Relaxed structures: Bi2CuO4

In Bi2CuO4, one Cu atom in 5 was replaced by Al, In or Au. All runs used one cell of 35 atoms, in which the atoms and the lattice relaxed.

Bi2CuO4 (I4/mmm), relaxed in r2SCAN:
{"group": "I4/mmm", "cell": {"a": 3.921, "c": 12.481}, "sites": [["Bi", "4e", 0, 0, 0.3515], ["Cu", "2a", 0, 0, 0], ["O", "4c", 0, 0.5, 0], ["O", "4d", 0, 0.5, 0.25]]}

Bi2CuO4 (I4/mmm), relaxed in r2SCAN+D3(BJ)-ATM:
{"group": "I4/mmm", "cell": {"a": 3.907, "c": 12.493}, "sites": [["Bi", "4e", 0, 0, 0.3513], ["Cu", "2a", 0, 0, 0], ["O", "4c", 0, 0.5, 0], ["O", "4d", 0, 0.5, 0.25]]}

Al substituting for Cu in Bi2CuO4 (I4/mmm), 1 in 5, relaxed in r2SCAN:
{"group": "I4/m", "cell": {"a": 8.797, "c": 12.43}, "sites": [["Al", "2a", 0, 0, 0], ["Bi", "4e", 0, 0, 0.3518], ["Bi", "16i", 0.105, 0.6948, 0.1481], ["Cu", "8h", 0.1038, 0.6985, 0.5], ["O", "4c", 0, 0.5, 0], ["O", "4d", 0, 0.5, 0.25], ["O", "8h", 0.0957, 0.1858, 0], ["O", "8h", 0.098, 0.2031, 0.5], ["O", "16i", 0.0997, 0.1999, 0.2494]]}

Al substituting for Cu in Bi2CuO4 (I4/mmm), 1 in 5, relaxed in PBEsol:
{"group": "I4/m", "cell": {"a": 8.767, "c": 12.382}, "sites": [["Al", "2a", 0, 0, 0], ["Bi", "4e", 0, 0, 0.353], ["Bi", "16i", 0.1044, 0.6951, 0.1478], ["Cu", "8h", 0.104, 0.6987, 0.5], ["O", "4c", 0, 0.5, 0], ["O", "4d", 0, 0.5, 0.25], ["O", "8h", 0.0959, 0.1874, 0], ["O", "8h", 0.0968, 0.2021, 0.5], ["O", "16i", 0.0992, 0.2001, 0.2487]]}

Al substituting for Cu in Bi2CuO4 (I4/mmm), 1 in 5, relaxed in r2SCAN+D3(BJ)-ATM:
{"group": "I4/m", "cell": {"a": 8.778, "c": 12.383}, "sites": [["Al", "2a", 0, 0, 0], ["Bi", "4e", 0, 0, 0.3522], ["Bi", "16i", 0.1048, 0.6949, 0.148], ["Cu", "8h", 0.1039, 0.6985, 0.5], ["O", "4c", 0, 0.5, 0], ["O", "4d", 0, 0.5, 0.25], ["O", "8h", 0.0956, 0.186, 0], ["O", "8h", 0.0978, 0.2029, 0.5], ["O", "16i", 0.0996, 0.1999, 0.2493]]}

In substituting for Cu in Bi2CuO4 (I4/mmm), 1 in 5, relaxed in r2SCAN:
{"group": "I4/m", "cell": {"a": 8.918, "c": 12.358}, "sites": [["Bi", "4e", 0, 0, 0.3474], ["Bi", "16i", 0.1112, 0.6896, 0.1476], ["Cu", "8h", 0.0984, 0.7013, 0.5], ["In", "2a", 0, 0, 0], ["O", "4c", 0, 0.5, 0], ["O", "4d", 0, 0.5, 0.25], ["O", "8h", 0.0988, 0.2076, 0.5], ["O", "8h", 0.1098, 0.2055, 0], ["O", "16i", 0.101, 0.1977, 0.2506]]}

In substituting for Cu in Bi2CuO4 (I4/mmm), 1 in 5, relaxed in PBEsol:
{"group": "I4/m", "cell": {"a": 8.878, "c": 12.307}, "sites": [["Bi", "4e", 0, 0, 0.3497], ["Bi", "16i", 0.1083, 0.6915, 0.1477], ["Cu", "8h", 0.0968, 0.7019, 0.5], ["In", "2a", 0, 0, 0], ["O", "4c", 0, 0.5, 0], ["O", "4d", 0, 0.5, 0.25], ["O", "8h", 0.0988, 0.2033, 0.5], ["O", "8h", 0.1077, 0.2084, 0], ["O", "16i", 0.0991, 0.1992, 0.2487]]}

In substituting for Cu in Bi2CuO4 (I4/mmm), 1 in 5, relaxed in r2SCAN+D3(BJ)-ATM:
{"group": "I4/m", "cell": {"a": 8.897, "c": 12.306}, "sites": [["Bi", "4e", 0, 0, 0.3483], ["Bi", "16i", 0.1105, 0.6901, 0.1476], ["Cu", "8h", 0.0981, 0.7014, 0.5], ["In", "2a", 0, 0, 0], ["O", "4c", 0, 0.5, 0], ["O", "4d", 0, 0.5, 0.25], ["O", "8h", 0.0988, 0.2064, 0.5], ["O", "8h", 0.1092, 0.2061, 0], ["O", "16i", 0.1006, 0.1981, 0.2503]]}

Au substituting for Cu in Bi2CuO4 (I4/mmm), 1 in 5, relaxed in r2SCAN:
35
Lattice="1.9947 -5.8463 -6.4825 -1.9872 5.872 -6.5054 5.9878 1.9696 -6.5018" pbc="T T T"
Au 5.985 2.001 -19.443
O 3.953 2.002 -16.343
O 5.857 0.039 -16.098
Bi 6.005 1.878 -14.764
O 6.002 0.085 -13.285
O 3.997 1.966 -13.318
Cu 4.033 0.014 -13.019
Cu 3.994 3.898 -13.022
O 2.078 -0.068 -12.807
O 3.959 -1.94 -12.637
O 4.042 5.806 -12.624
Bi 2.048 -1.984 -11.353
Bi 5.889 -1.992 -10.986
Bi 2.047 5.936 -10.955
Bi 1.997 1.935 -10.903
O 3.989 1.98 -9.875
O -0.011 2.093 -9.882
O 2.027 0.123 -9.677
O 5.961 0.083 -9.659
O 2.01 3.864 -9.681
O 4.073 -1.913 -9.631
Bi -0.009 3.909 -8.667
Bi 3.892 -0.003 -8.472
Bi 4.079 3.982 -8.502
Bi 4.017 -3.746 -8.295
O 2.025 -3.807 -6.788
O 4.005 -1.952 -6.81
O 1.941 0.031 -6.765
Cu 2.006 -1.888 -6.593
Cu 1.967 1.952 -6.457
O -0.008 1.999 -6.275
O 3.906 1.983 -6.272
Bi -0.006 0.036 -4.422
O 2.005 -0.126 -3.364
O -0.04 1.884 -3.229

Au substituting for Cu in Bi2CuO4 (I4/mmm), 1 in 5, relaxed in PBEsol:
35
Lattice="1.9732 -5.8966 -6.226 -1.9706 5.9113 -6.2393 5.9209 1.9766 -6.2363" pbc="T T T"
O 5.882 0.022 -15.553
O 3.937 1.996 -15.616
Bi 5.921 1.953 -14.27
O 5.94 0.045 -12.576
O 3.965 1.962 -12.577
Cu 3.994 0.005 -12.476
Cu 3.936 3.904 -12.485
O 2.054 0.013 -12.409
O 3.933 -1.954 -12.315
O 3.964 5.835 -12.318
Bi 1.994 -1.999 -10.701
Bi 5.871 -1.965 -10.598
Bi 1.995 1.958 -10.555
Bi 5.914 2.004 -10.594
Bi 1.966 5.939 -10.592
O 0.02 2.002 -9.367
O 3.939 1.991 -9.387
O 3.965 -1.958 -9.33
O 1.996 0.029 -9.343
O 5.914 0.004 -9.33
O 1.96 3.944 -9.343
Bi -0.004 3.932 -8.177
Bi 3.892 -0.021 -8.087
Bi 3.974 4.005 -8.104
Bi 3.966 -3.877 -8.027
O 1.968 -3.844 -6.368
O 3.944 -1.965 -6.381
Cu 1.979 -1.909 -6.257
O 1.941 0.031 -6.323
Cu 1.921 1.982 -6.231
O 3.855 1.97 -6.154
Au 5.913 1.976 -6.236
O -0.026 1.963 -6.125
O 1.958 -0.032 -3.134
O -0.017 1.966 -3.124

Au substituting for Cu in Bi2CuO4 (I4/mmm), 1 in 5, relaxed in r2SCAN+D3(BJ)-ATM:
35
Lattice="1.9825 -5.8682 -6.3674 -1.98 5.8928 -6.3903 5.9494 1.9739 -6.3841" pbc="T T T"
Au 5.943 2.003 -19.113
O 3.93 2.005 -16.039
O 5.836 0.038 -15.841
Bi 5.959 1.894 -14.534
O 5.964 0.078 -13.006
O 3.972 1.969 -13.012
Cu 4.007 0.015 -12.778
Cu 3.962 3.904 -12.783
O 2.068 -0.049 -12.585
O 3.927 -1.946 -12.468
O 4.016 5.82 -12.466
Bi 2.025 -1.991 -11.109
Bi 5.872 -1.987 -10.803
Bi 2.009 5.945 -10.784
Bi 1.989 1.939 -10.738
O 3.961 1.988 -9.667
O -0.003 2.066 -9.663
O 4.033 -1.932 -9.484
O 2.014 0.099 -9.517
O 5.934 0.051 -9.522
O 1.98 3.902 -9.539
Bi -0.011 3.922 -8.477
Bi 3.875 -0.01 -8.3
Bi 4.034 3.999 -8.327
Bi 3.986 -3.778 -8.169
O 1.996 -3.817 -6.611
O 3.973 -1.962 -6.647
O 1.938 0.031 -6.594
Cu 1.99 -1.895 -6.451
Cu 1.945 1.963 -6.356
O -0.015 1.997 -6.179
O 3.874 1.983 -6.234
Bi -0.008 0.04 -4.373
O 1.983 -0.095 -3.267
O -0.035 1.909 -3.172
